Relaxed structures: Ag2GaAlO4

Films of Ag2GaAlO4 with (11-20) faces were cut to different thicknesses. Each has the bulk's composition, and bare surfaces. The in-plane lattice was held at the bulk's, and all atoms relaxed.

The (11-20) surface of Ag2GaAlO4 (P-3m1), 4.5 Å film, relaxed in PBE (VASP):
24
Lattice="12.4454 0 0 0 5.1549 0 0 0 15.9762" pbc="T T F"
Ag 9.295 1.097 6.444
O 11.441 1.063 6.404
O 1.004 4.092 6.404
Ag 3.15 4.058 6.444
O 7.159 1.094 6.498
O 5.287 4.061 6.498
Ga 0 2.577 6.602
Al 6.223 2.577 6.725
Ga 0 0 7.988
Al 6.223 0 7.988
Ag 3.137 1.543 7.988
O 1.067 1.597 7.988
O 5.219 1.608 7.988
O 7.226 3.547 7.988
Ag 9.308 3.612 7.988
O 11.378 3.558 7.988
Al 6.223 2.577 9.251
Ga 0 2.577 9.375
O 7.159 1.094 9.479
Ag 9.295 1.097 9.532
Ag 3.15 4.058 9.532
O 5.287 4.061 9.479
O 11.441 1.063 9.572
O 1.004 4.092 9.572

The (11-20) surface of Ag2GaAlO4 (P-3m1), 6.0 Å film, relaxed in PBE (VASP):
32
Lattice="12.4454 0 0 0 5.1549 0 0 0 17.4643" pbc="T T F"
O 7.224 1.282 6.094
O 5.221 3.872 6.094
O 11.467 1.082 6.323
Ag 9.347 1.198 6.289
Ag 3.098 3.957 6.289
O 0.978 4.073 6.323
Ga 0 2.577 6.756
Al 6.223 2.577 6.841
Al 6.223 0 6.859
O 5.233 1.294 7.609
O 7.213 3.861 7.609
Ga 0 0 7.678
Ag 3.168 1.412 7.917
Ag 9.278 3.742 7.917
O 1.07 1.574 8.017
O 11.376 3.581 8.017
O 11.376 1.004 9.447
O 1.07 4.151 9.447
Ag 9.278 1.165 9.548
Ag 3.168 3.99 9.548
Ga 0 2.577 9.786
O 7.213 1.283 9.855
O 5.233 3.872 9.855
Al 6.223 0 10.623
Al 6.223 2.577 10.606
Ga 0 0 10.709
O 0.978 1.495 11.141
O 11.467 3.66 11.141
Ag 3.098 1.379 11.175
Ag 9.347 3.776 11.175
O 5.221 1.295 11.37
O 7.224 3.86 11.37

The (11-20) surface of Ag2GaAlO4 (P-3m1), 7.4 Å film, relaxed in PBE (VASP):
40
Lattice="12.4454 0 0 0 5.1549 0 0 0 18.9524" pbc="T T F"
O 11.442 1.048 6.348
O 1.004 4.107 6.348
Ag 9.288 1.056 6.425
Ag 3.157 4.099 6.425
O 7.148 1.084 6.531
O 5.298 4.071 6.531
Ga 0 2.577 6.604
Al 6.223 2.577 6.829
Ga 0 0 7.837
Al 6.223 0 7.922
O 1.051 1.646 7.957
Ag 3.138 1.622 7.971
Ag 9.307 3.533 7.971
O 11.394 3.509 7.957
O 5.233 1.653 8.055
O 7.213 3.502 8.055
O 7.17 0.89 9.476
Ag 9.306 0.938 9.476
O 11.439 0.899 9.476
Ga 0 2.577 9.476
Al 6.223 2.577 9.476
Ag 3.14 4.217 9.476
O 1.006 4.256 9.476
O 5.276 4.265 9.476
O 5.233 1.653 10.897
O 7.213 3.502 10.897
Al 6.223 0 11.031
O 1.051 1.646 10.995
Ag 3.138 1.622 10.982
Ag 9.307 3.533 10.982
O 11.394 3.509 10.995
Ga 0 0 11.115
Al 6.223 2.577 12.124
Ga 0 2.577 12.348
O 7.148 1.084 12.421
O 5.298 4.071 12.421
Ag 9.288 1.056 12.527
Ag 3.157 4.099 12.527
O 11.442 1.048 12.605
O 1.004 4.107 12.605
